Relaxed structures: ScTiZr6Cu4

Biaxial strain was applied to ScTiZr6Cu4 in the (001) plane. Positive strain is tensile. The atoms and the rest of the lattice relaxed, so that the only stress is the imposed one.

ScTiZr6Cu4 (I4mm), relaxed in r2SCAN:
{"group": "I4mm", "cell": {"a": 4.483, "c": 22.354}, "sites": [["Cu", "2a", 0, 0, 0.3294], ["Cu", "2a", 0, 0, 0.8282], ["Cu", "4b", 0, 0.5, 0.0697], ["Sc", "2a", 0, 0, 0.5018], ["Ti", "2a", 0, 0, 0.9984], ["Zr", "2a", 0, 0, 0.1517], ["Zr", "2a", 0, 0, 0.6531], ["Zr", "4b", 0, 0.5, 0.2498], ["Zr", "4b", 0, 0.5, 0.4078]]}

ScTiZr6Cu4 (I4mm), relaxed in PBEsol:
{"group": "I4mm", "cell": {"a": 4.44, "c": 22.082}, "sites": [["Cu", "2a", 0, 0, 0.3295], ["Cu", "2a", 0, 0, 0.8283], ["Cu", "4b", 0, 0.5, 0.0699], ["Sc", "2a", 0, 0, 0.5016], ["Ti", "2a", 0, 0, 0.9984], ["Zr", "2a", 0, 0, 0.1515], ["Zr", "2a", 0, 0, 0.6528], ["Zr", "4b", 0, 0.5, 0.2499], ["Zr", "4b", 0, 0.5, 0.4077]]}

ScTiZr6Cu4 (I4mm), relaxed in HSEsol:
{"group": "I4mm", "cell": {"a": 4.446, "c": 22.3}, "sites": [["Cu", "2a", 0, 0, 0.3293], ["Cu", "2a", 0, 0, 0.8281], ["Cu", "4b", 0, 0.5, 0.0701], ["Sc", "2a", 0, 0, 0.5012], ["Ti", "2a", 0, 0, 0.997], ["Zr", "2a", 0, 0, 0.1527], ["Zr", "2a", 0, 0, 0.654], ["Zr", "4b", 0, 0.5, 0.2489], ["Zr", "4b", 0, 0.5, 0.4084]]}

ScTiZr6Cu4 (I4mm), relaxed in HSE06:
{"group": "I4mm", "cell": {"a": 4.49, "c": 22.543}, "sites": [["Cu", "2a", 0, 0, 0.3292], ["Cu", "2a", 0, 0, 0.828], ["Cu", "4b", 0, 0.5, 0.0705], ["Sc", "2a", 0, 0, 0.501], ["Ti", "2a", 0, 0, 0.9965], ["Zr", "2a", 0, 0, 0.1532], ["Zr", "2a", 0, 0, 0.6544], ["Zr", "4b", 0, 0.5, 0.2485], ["Zr", "4b", 0, 0.5, 0.4085]]}

ScTiZr6Cu4 (I4mm), -2.4% biaxial strain in the (001) plane, relaxed in r2SCAN:
{"group": "I4mm", "cell": {"a": 4.375, "c": 23.001}, "sites": [["Cu", "2a", 0, 0, 0.3293], ["Cu", "2a", 0, 0, 0.828], ["Cu", "4b", 0, 0.5, 0.07], ["Sc", "2a", 0, 0, 0.502], ["Ti", "2a", 0, 0, 0.9981], ["Zr", "2a", 0, 0, 0.1517], ["Zr", "2a", 0, 0, 0.6529], ["Zr", "4b", 0, 0.5, 0.2497], ["Zr", "4b", 0, 0.5, 0.4079]]}

ScTiZr6Cu4 (I4mm), -2.4% biaxial strain in the (001) plane, relaxed in PBEsol:
{"group": "I4mm", "cell": {"a": 4.333, "c": 22.783}, "sites": [["Cu", "2a", 0, 0, 0.3297], ["Cu", "2a", 0, 0, 0.8285], ["Cu", "4b", 0, 0.5, 0.0698], ["Sc", "2a", 0, 0, 0.5016], ["Ti", "2a", 0, 0, 0.9981], ["Zr", "2a", 0, 0, 0.1514], ["Zr", "2a", 0, 0, 0.6525], ["Zr", "4b", 0, 0.5, 0.2499], ["Zr", "4b", 0, 0.5, 0.408]]}

ScTiZr6Cu4 (I4mm), -2.4% biaxial strain in the (001) plane, relaxed in HSE06:
{"group": "I4mm", "cell": {"a": 4.382, "c": 23.146}, "sites": [["Cu", "2a", 0, 0, 0.3291], ["Cu", "2a", 0, 0, 0.8278], ["Cu", "4b", 0, 0.5, 0.0707], ["Sc", "2a", 0, 0, 0.5011], ["Ti", "2a", 0, 0, 0.9962], ["Zr", "2a", 0, 0, 0.1533], ["Zr", "2a", 0, 0, 0.6543], ["Zr", "4b", 0, 0.5, 0.2484], ["Zr", "4b", 0, 0.5, 0.4086]]}

ScTiZr6Cu4 (I4mm), -1.2% biaxial strain in the (001) plane, relaxed in r2SCAN:
{"group": "I4mm", "cell": {"a": 4.429, "c": 22.668}, "sites": [["Cu", "2a", 0, 0, 0.3293], ["Cu", "2a", 0, 0, 0.828], ["Cu", "4b", 0, 0.5, 0.0699], ["Sc", "2a", 0, 0, 0.5019], ["Ti", "2a", 0, 0, 0.9983], ["Zr", "2a", 0, 0, 0.1517], ["Zr", "2a", 0, 0, 0.653], ["Zr", "4b", 0, 0.5, 0.2497], ["Zr", "4b", 0, 0.5, 0.4078]]}

ScTiZr6Cu4 (I4mm), -1.2% biaxial strain in the (001) plane, relaxed in PBEsol:
{"group": "I4mm", "cell": {"a": 4.387, "c": 22.422}, "sites": [["Cu", "2a", 0, 0, 0.3295], ["Cu", "2a", 0, 0, 0.8284], ["Cu", "4b", 0, 0.5, 0.0698], ["Sc", "2a", 0, 0, 0.5017], ["Ti", "2a", 0, 0, 0.9983], ["Zr", "2a", 0, 0, 0.1515], ["Zr", "2a", 0, 0, 0.6527], ["Zr", "4b", 0, 0.5, 0.2499], ["Zr", "4b", 0, 0.5, 0.4078]]}

ScTiZr6Cu4 (I4mm), -1.2% biaxial strain in the (001) plane, relaxed in HSE06:
{"group": "I4mm", "cell": {"a": 4.436, "c": 22.838}, "sites": [["Cu", "2a", 0, 0, 0.3291], ["Cu", "2a", 0, 0, 0.8279], ["Cu", "4b", 0, 0.5, 0.0706], ["Sc", "2a", 0, 0, 0.5011], ["Ti", "2a", 0, 0, 0.9964], ["Zr", "2a", 0, 0, 0.1533], ["Zr", "2a", 0, 0, 0.6543], ["Zr", "4b", 0, 0.5, 0.2485], ["Zr", "4b", 0, 0.5, 0.4085]]}

ScTiZr6Cu4 (I4mm), +1.2% biaxial strain in the (001) plane, relaxed in r2SCAN:
{"group": "I4mm", "cell": {"a": 4.537, "c": 22.047}, "sites": [["Cu", "2a", 0, 0, 0.3296], ["Cu", "2a", 0, 0, 0.8283], ["Cu", "4b", 0, 0.5, 0.0695], ["Sc", "2a", 0, 0, 0.5017], ["Ti", "2a", 0, 0, 0.9984], ["Zr", "2a", 0, 0, 0.1516], ["Zr", "2a", 0, 0, 0.6532], ["Zr", "4b", 0, 0.5, 0.2498], ["Zr", "4b", 0, 0.5, 0.4078]]}

ScTiZr6Cu4 (I4mm), +1.2% biaxial strain in the (001) plane, relaxed in PBEsol:
{"group": "I4mm", "cell": {"a": 4.493, "c": 21.761}, "sites": [["Cu", "2a", 0, 0, 0.3295], ["Cu", "2a", 0, 0, 0.8283], ["Cu", "4b", 0, 0.5, 0.0698], ["Sc", "2a", 0, 0, 0.5016], ["Ti", "2a", 0, 0, 0.9984], ["Zr", "2a", 0, 0, 0.1515], ["Zr", "2a", 0, 0, 0.653], ["Zr", "4b", 0, 0.5, 0.25], ["Zr", "4b", 0, 0.5, 0.4077]]}

ScTiZr6Cu4 (I4mm), +1.2% biaxial strain in the (001) plane, relaxed in HSE06:
{"group": "I4mm", "cell": {"a": 4.544, "c": 22.251}, "sites": [["Cu", "2a", 0, 0, 0.3293], ["Cu", "2a", 0, 0, 0.8281], ["Cu", "4b", 0, 0.5, 0.0704], ["Sc", "2a", 0, 0, 0.5009], ["Ti", "2a", 0, 0, 0.9965], ["Zr", "2a", 0, 0, 0.1531], ["Zr", "2a", 0, 0, 0.6545], ["Zr", "4b", 0, 0.5, 0.2486], ["Zr", "4b", 0, 0.5, 0.4084]]}

ScTiZr6Cu4 (I4mm), +2.4% biaxial strain in the (001) plane, relaxed in r2SCAN:
{"group": "I4mm", "cell": {"a": 4.591, "c": 21.743}, "sites": [["Cu", "2a", 0, 0, 0.3298], ["Cu", "2a", 0, 0, 0.8283], ["Cu", "4b", 0, 0.5, 0.0694], ["Sc", "2a", 0, 0, 0.5016], ["Ti", "2a", 0, 0, 0.9983], ["Zr", "2a", 0, 0, 0.1516], ["Zr", "2a", 0, 0, 0.6533], ["Zr", "4b", 0, 0.5, 0.2499], ["Zr", "4b", 0, 0.5, 0.4078]]}

ScTiZr6Cu4 (I4mm), +2.4% biaxial strain in the (001) plane, relaxed in PBEsol:
{"group": "I4mm", "cell": {"a": 4.547, "c": 21.445}, "sites": [["Cu", "2a", 0, 0, 0.3296], ["Cu", "2a", 0, 0, 0.8283], ["Cu", "4b", 0, 0.5, 0.0698], ["Sc", "2a", 0, 0, 0.5015], ["Ti", "2a", 0, 0, 0.9983], ["Zr", "2a", 0, 0, 0.1514], ["Zr", "2a", 0, 0, 0.6531], ["Zr", "4b", 0, 0.5, 0.25], ["Zr", "4b", 0, 0.5, 0.4077]]}

ScTiZr6Cu4 (I4mm), +2.4% biaxial strain in the (001) plane, relaxed in HSEsol:
{"group": "I4mm", "cell": {"a": 4.554, "c": 21.72}, "sites": [["Cu", "2a", 0, 0, 0.3295], ["Cu", "2a", 0, 0, 0.8283], ["Cu", "4b", 0, 0.5, 0.0699], ["Sc", "2a", 0, 0, 0.501], ["Ti", "2a", 0, 0, 0.997], ["Zr", "2a", 0, 0, 0.1526], ["Zr", "2a", 0, 0, 0.6542], ["Zr", "4b", 0, 0.5, 0.2489], ["Zr", "4b", 0, 0.5, 0.4084]]}

ScTiZr6Cu4 (I4mm), +2.4% biaxial strain in the (001) plane, relaxed in HSE06:
{"group": "I4mm", "cell": {"a": 4.598, "c": 21.972}, "sites": [["Cu", "2a", 0, 0, 0.3294], ["Cu", "2a", 0, 0, 0.8282], ["Cu", "4b", 0, 0.5, 0.0704], ["Sc", "2a", 0, 0, 0.5008], ["Ti", "2a", 0, 0, 0.9965], ["Zr", "2a", 0, 0, 0.1531], ["Zr", "2a", 0, 0, 0.6546], ["Zr", "4b", 0, 0.5, 0.2485], ["Zr", "4b", 0, 0.5, 0.4084]]}

ScTiZr6Cu4 (I4mm), +2.4% biaxial strain in the (001) plane, other dimensions held, relaxed in r2SCAN:
{"group": "I4mm", "cell": {"a": 4.591, "c": 22.354}, "sites": [["Cu", "2a", 0, 0, 0.3295], ["Cu", "2a", 0, 0, 0.8279], ["Cu", "4b", 0, 0.5, 0.07], ["Sc", "2a", 0, 0, 0.5018], ["Ti", "2a", 0, 0, 0.998], ["Zr", "2a", 0, 0, 0.152], ["Zr", "2a", 0, 0, 0.6536], ["Zr", "4b", 0, 0.5, 0.2496], ["Zr", "4b", 0, 0.5, 0.4076]]}

ScTiZr6Cu4 (I4mm), +2.4% biaxial strain in the (001) plane, other dimensions held, relaxed in PBEsol:
{"group": "I4mm", "cell": {"a": 4.547, "c": 22.082}, "sites": [["Cu", "2a", 0, 0, 0.3294], ["Cu", "2a", 0, 0, 0.8279], ["Cu", "4b", 0, 0.5, 0.0704], ["Sc", "2a", 0, 0, 0.5016], ["Ti", "2a", 0, 0, 0.998], ["Zr", "2a", 0, 0, 0.1519], ["Zr", "2a", 0, 0, 0.6533], ["Zr", "4b", 0, 0.5, 0.2497], ["Zr", "4b", 0, 0.5, 0.4075]]}

ScTiZr6Cu4 (I4mm), +2.4% biaxial strain in the (001) plane, other dimensions held, relaxed in HSE06:
{"group": "I4mm", "cell": {"a": 4.598, "c": 22.543}, "sites": [["Cu", "2a", 0, 0, 0.3293], ["Cu", "2a", 0, 0, 0.8278], ["Cu", "4b", 0, 0.5, 0.0708], ["Sc", "2a", 0, 0, 0.5008], ["Ti", "2a", 0, 0, 0.9959], ["Zr", "2a", 0, 0, 0.1536], ["Zr", "2a", 0, 0, 0.6549], ["Zr", "4b", 0, 0.5, 0.2482], ["Zr", "4b", 0, 0.5, 0.4084]]}
